Relaxed structures: TeAs2

One point defect at a time was put into TeAs2: As vacancy (site 1 of 3); Te vacancy (6-fold site); Te vacancy (3-fold site). The perfect cell has 63 atoms. Its lattice was held, and the atoms relaxed.

TeAs2 (P-3m1), relaxed in rVV10 (our DFT code):
{"group": "P-3m1", "cell": {"a": 4.023, "c": 17.07}, "sites": [["As", "2c", 0, 0, 0.3608], ["As", "2d", "1/3", "2/3", 0.1149], ["As", "2d", "1/3", "2/3", 0.4351], ["Te", "1a", 0, 0, 0], ["Te", "2d", "1/3", "2/3", 0.7876]]}

TeAs2 (P-3m1), relaxed in LDA (CP2K):
{"group": "P-3m1", "cell": {"a": 3.916, "c": 16.031}, "sites": [["As", "2c", 0, 0, 0.3613], ["As", "2d", "1/3", "2/3", 0.1179], ["As", "2d", "1/3", "2/3", 0.4402], ["Te", "1a", 0, 0, 0], ["Te", "2d", "1/3", "2/3", 0.7785]]}

A neutral As vacancy (site 1 of 3) in TeAs2 (P-3m1), 63-atom cell, spin-polarized, relaxed in r2SCAN+D3(BJ) (our DFT code):
{"group": "P3", "cell": {"a": 10.351, "c": 16.807}, "sites": [["As", "1a", 0, 0, 0.6419], ["As", "1b", "1/3", "2/3", 0.1133], ["As", "1b", "1/3", "2/3", 0.4417], ["As", "1c", "2/3", "1/3", 0.5628], ["As", "1c", "2/3", "1/3", 0.8939], ["As", "3d", 0.0455, 0.23, 0.1141], ["As", "3d", 0.0505, 0.2596, 0.4443], ["As", "3d", 0.0927, 0.4547, 0.5583], ["As", "3d", 0.0979, 0.4823, 0.8881], ["As", "3d", 0.1415, 0.7196, 0.6384], ["As", "3d", 0.1492, 0.7197, 0.3684], ["As", "3d", 0.2368, 0.1916, 0.8744], ["As", "3d", 0.2376, 0.1923, 0.5682], ["As", "3d", 0.4266, 0.1455, 0.6371], ["As", "3d", 0.4328, 0.1362, 0.3675], ["As", "3d", 0.4685, 0.3696, 0.4401], ["As", "3d", 0.4812, 0.3863, 0.1109], ["Te", "1a", 0, 0, 0.0054], ["Te", "1b", "1/3", "2/3", 0.7899], ["Te", "1c", "2/3", "1/3", 0.2076], ["Te", "3d", 0.0527, 0.2443, 0.7791], ["Te", "3d", 0.097, 0.4771, 0.2104], ["Te", "3d", 0.1412, 0.7151, 0.9951], ["Te", "3d", 0.2363, 0.1889, 0.2115], ["Te", "3d", 0.4276, 0.1424, 0.0001], ["Te", "3d", 0.4772, 0.3793, 0.7885]]}

A neutral As vacancy (site 1 of 3) in TeAs2 (P-3m1), 63-atom cell, spin-polarized, relaxed in rVV10 (our DFT code):
{"group": "P3", "cell": {"a": 10.645, "c": 17.07}, "sites": [["As", "1a", 0, 0, 0.3604], ["As", "1b", "1/3", "2/3", 0.5624], ["As", "1b", "1/3", "2/3", 0.88], ["As", "1c", "2/3", "1/3", 0.109], ["As", "1c", "2/3", "1/3", 0.4361], ["As", "3d", 0.0465, 0.8145, 0.8847], ["As", "3d", 0.0511, 0.7901, 0.5575], ["As", "3d", 0.0922, 0.6369, 0.4404], ["As", "3d", 0.0983, 0.6181, 0.1146], ["As", "3d", 0.1408, 0.4205, 0.3609], ["As", "3d", 0.1485, 0.4288, 0.6354], ["As", "3d", 0.2377, 0.046, 0.4329], ["As", "3d", 0.2384, 0.0434, 0.1218], ["As", "3d", 0.4264, 0.2802, 0.3615], ["As", "3d", 0.4319, 0.2958, 0.636], ["As", "3d", 0.4691, 0.0994, 0.5636], ["As", "3d", 0.4782, 0.0963, 0.8874], ["Te", "1a", 0, 0, 0.9943], ["Te", "1b", "1/3", "2/3", 0.213], ["Te", "1c", "2/3", "1/3", 0.7904], ["Te", "3d", 0.0522, 0.8095, 0.2185], ["Te", "3d", 0.096, 0.6193, 0.7869], ["Te", "3d", 0.1418, 0.427, 0.0046], ["Te", "3d", 0.2359, 0.048, 0.7872], ["Te", "3d", 0.4286, 0.2863, 0.999], ["Te", "3d", 0.4771, 0.0976, 0.2121]]}

A neutral As vacancy (site 1 of 3) in TeAs2 (P-3m1), 63-atom cell, spin-polarized, relaxed in LDA (CP2K):
{"group": "P3", "cell": {"a": 10.36, "c": 16.031}, "sites": [["As", "1a", 0, 0, 0.3625], ["As", "1b", "1/3", "2/3", 0.5554], ["As", "1b", "1/3", "2/3", 0.8812], ["As", "1c", "2/3", "1/3", 0.1159], ["As", "1c", "2/3", "1/3", 0.4404], ["As", "3d", 0.0481, 0.8113, 0.8845], ["As", "3d", 0.0519, 0.794, 0.5527], ["As", "3d", 0.0936, 0.6316, 0.4424], ["As", "3d", 0.0973, 0.6208, 0.1201], ["As", "3d", 0.1422, 0.4215, 0.3593], ["As", "3d", 0.147, 0.4302, 0.6354], ["As", "3d", 0.2363, 0.0459, 0.4394], ["As", "3d", 0.2408, 0.0475, 0.1204], ["As", "3d", 0.4264, 0.2793, 0.361], ["As", "3d", 0.4306, 0.2917, 0.6364], ["As", "3d", 0.4716, 0.0982, 0.5589], ["As", "3d", 0.4734, 0.096, 0.882], ["Te", "1a", 0, 0, 0.9984], ["Te", "1b", "1/3", "2/3", 0.2256], ["Te", "1c", "2/3", "1/3", 0.7791], ["Te", "3d", 0.0503, 0.8097, 0.2254], ["Te", "3d", 0.0961, 0.6204, 0.7791], ["Te", "3d", 0.142, 0.4277, 0.0017], ["Te", "3d", 0.2345, 0.0459, 0.7793], ["Te", "3d", 0.4292, 0.2865, 0.0011], ["Te", "3d", 0.4768, 0.096, 0.2216]]}

A neutral Te vacancy (6-fold site) in TeAs2 (P-3m1), 63-atom cell, relaxed in r2SCAN+D3(BJ) (our DFT code):
{"group": "P-3", "cell": {"a": 10.351, "c": 16.807}, "sites": [["As", "2c", 0, 0, 0.3606], ["As", "2d", "1/3", "2/3", 0.0958], ["As", "2d", "1/3", "2/3", 0.4391], ["As", "6g", 0.0429, 0.2114, 0.1363], ["As", "6g", 0.0467, 0.2387, 0.4369], ["As", "6g", 0.0939, 0.4945, 0.8943], ["As", "6g", 0.0975, 0.4728, 0.5609], ["As", "6g", 0.1394, 0.7092, 0.6353], ["As", "6g", 0.1429, 0.715, 0.3655], ["Te", "2d", "1/3", "2/3", 0.7961], ["Te", "6g", 0.0514, 0.2492, 0.7725], ["Te", "6g", 0.1032, 0.475, 0.2056], ["Te", "6g", 0.1396, 0.7228, 0.996]]}

A neutral Te vacancy (6-fold site) in TeAs2 (P-3m1), 63-atom cell, relaxed in rVV10 (our DFT code):
{"group": "P-3", "cell": {"a": 10.645, "c": 17.07}, "sites": [["As", "2c", 0, 0, 0.3595], ["As", "2d", "1/3", "2/3", 0.5634], ["As", "2d", "1/3", "2/3", 0.8997], ["As", "6g", 0.0443, 0.8261, 0.87], ["As", "6g", 0.0467, 0.8079, 0.5653], ["As", "6g", 0.0945, 0.6043, 0.1083], ["As", "6g", 0.0972, 0.6232, 0.4363], ["As", "6g", 0.1409, 0.43, 0.3616], ["As", "6g", 0.1432, 0.4278, 0.6379], ["Te", "2d", "1/3", "2/3", 0.2074], ["Te", "6g", 0.0501, 0.8039, 0.2212], ["Te", "6g", 0.1014, 0.6244, 0.7924], ["Te", "6g", 0.1389, 0.4189, 0.0029]]}

A neutral Te vacancy (6-fold site) in TeAs2 (P-3m1), 63-atom cell, relaxed in LDA (CP2K):
{"group": "P-3", "cell": {"a": 10.36, "c": 16.031}, "sites": [["As", "2c", 0, 0, 0.3609], ["As", "2d", "1/3", "2/3", 0.5569], ["As", "2d", "1/3", "2/3", 0.8954], ["As", "6g", 0.046, 0.8072, 0.5598], ["As", "6g", 0.0477, 0.8134, 0.872], ["As", "6g", 0.097, 0.6166, 0.1147], ["As", "6g", 0.0977, 0.6245, 0.4413], ["As", "6g", 0.1422, 0.4304, 0.3611], ["As", "6g", 0.1433, 0.4265, 0.6373], ["Te", "2d", "1/3", "2/3", 0.2194], ["Te", "6g", 0.0495, 0.8045, 0.2286], ["Te", "6g", 0.0999, 0.625, 0.7824], ["Te", "6g", 0.1397, 0.4211, 0.0018]]}

A neutral Te vacancy (3-fold site) in TeAs2 (P-3m1), 63-atom cell, relaxed in r2SCAN+D3(BJ) (our DFT code):
{"group": "P3", "cell": {"a": 10.351, "c": 16.807}, "sites": [["As", "1a", 0, 0, 0.3626], ["As", "1a", 0, 0, 0.639], ["As", "1b", "1/3", "2/3", 0.1162], ["As", "1b", "1/3", "2/3", 0.4368], ["As", "1c", "2/3", "1/3", 0.5638], ["As", "1c", "2/3", "1/3", 0.8866], ["As", "3d", 0.0506, 0.24, 0.4364], ["As", "3d", 0.0517, 0.2415, 0.1151], ["As", "3d", 0.0939, 0.4748, 0.5627], ["As", "3d", 0.103, 0.4832, 0.8828], ["As", "3d", 0.1422, 0.7131, 0.3627], ["As", "3d", 0.1445, 0.7142, 0.6376], ["As", "3d", 0.2363, 0.1928, 0.8874], ["As", "3d", 0.2364, 0.1944, 0.5646], ["As", "3d", 0.4285, 0.1434, 0.6374], ["As", "3d", 0.4293, 0.143, 0.3629], ["As", "3d", 0.4739, 0.3753, 0.1095], ["As", "3d", 0.4767, 0.381, 0.4371], ["Te", "1a", 0, 0, 0.9977], ["Te", "1c", "2/3", "1/3", 0.212], ["Te", "3d", 0.049, 0.2438, 0.7905], ["Te", "3d", 0.0935, 0.4748, 0.2113], ["Te", "3d", 0.1422, 0.7138, 0.0022], ["Te", "3d", 0.2395, 0.1894, 0.2121], ["Te", "3d", 0.4282, 0.1388, 0.9977], ["Te", "3d", 0.4764, 0.388, 0.79]]}

A neutral Te vacancy (3-fold site) in TeAs2 (P-3m1), 63-atom cell, relaxed in rVV10 (our DFT code):
{"group": "P3", "cell": {"a": 10.645, "c": 17.07}, "sites": [["As", "1a", 0, 0, 0.1173], ["As", "1a", 0, 0, 0.4338], ["As", "1b", "1/3", "2/3", 0.3578], ["As", "1b", "1/3", "2/3", 0.6383], ["As", "1c", "2/3", "1/3", 0.5646], ["As", "1c", "2/3", "1/3", 0.8894], ["As", "3d", 0.0467, 0.8094, 0.6388], ["As", "3d", 0.0495, 0.8106, 0.3604], ["As", "3d", 0.0928, 0.6154, 0.5648], ["As", "3d", 0.0971, 0.619, 0.8874], ["As", "3d", 0.1388, 0.4306, 0.4333], ["As", "3d", 0.1451, 0.4267, 0.1198], ["As", "3d", 0.2376, 0.0476, 0.5641], ["As", "3d", 0.2395, 0.0482, 0.8817], ["As", "3d", 0.4267, 0.2857, 0.4359], ["As", "3d", 0.4366, 0.2865, 0.1111], ["As", "3d", 0.4751, 0.0956, 0.639], ["As", "3d", 0.4788, 0.0981, 0.3607], ["Te", "1a", 0, 0, 0.7816], ["Te", "1b", "1/3", "2/3", 0.9991], ["Te", "3d", 0.0404, 0.8035, 0.0058], ["Te", "3d", 0.086, 0.6142, 0.2127], ["Te", "3d", 0.1432, 0.431, 0.7871], ["Te", "3d", 0.247, 0.0546, 0.2123], ["Te", "3d", 0.4284, 0.2858, 0.789], ["Te", "3d", 0.4718, 0.0915, 0.9972]]}

A neutral Te vacancy (3-fold site) in TeAs2 (P-3m1), 63-atom cell, relaxed in LDA (CP2K):
{"group": "P3", "cell": {"a": 10.36, "c": 16.031}, "sites": [["As", "1a", 0, 0, 0.1225], ["As", "1a", 0, 0, 0.4396], ["As", "1b", "1/3", "2/3", 0.3585], ["As", "1b", "1/3", "2/3", 0.6387], ["As", "1c", "2/3", "1/3", 0.5596], ["As", "1c", "2/3", "1/3", 0.8838], ["As", "3d", 0.046, 0.8085, 0.639], ["As", "3d", 0.0489, 0.811, 0.3613], ["As", "3d", 0.0915, 0.6129, 0.5605], ["As", "3d", 0.0973, 0.6218, 0.8831], ["As", "3d", 0.1378, 0.4313, 0.4393], ["As", "3d", 0.1435, 0.4285, 0.1212], ["As", "3d", 0.2371, 0.0469, 0.8814], ["As", "3d", 0.2374, 0.0478, 0.5596], ["As", "3d", 0.4257, 0.2848, 0.4413], ["As", "3d", 0.4369, 0.2869, 0.1125], ["As", "3d", 0.4746, 0.0965, 0.6388], ["As", "3d", 0.4771, 0.0959, 0.362], ["Te", "1a", 0, 0, 0.7733], ["Te", "1b", "1/3", "2/3", 0.0012], ["Te", "3d", 0.0419, 0.805, 0.0042], ["Te", "3d", 0.0884, 0.6159, 0.2208], ["Te", "3d", 0.1425, 0.4295, 0.7782], ["Te", "3d", 0.246, 0.0548, 0.2214], ["Te", "3d", 0.4277, 0.2867, 0.7802], ["Te", "3d", 0.4727, 0.0926, 0.9979]]}
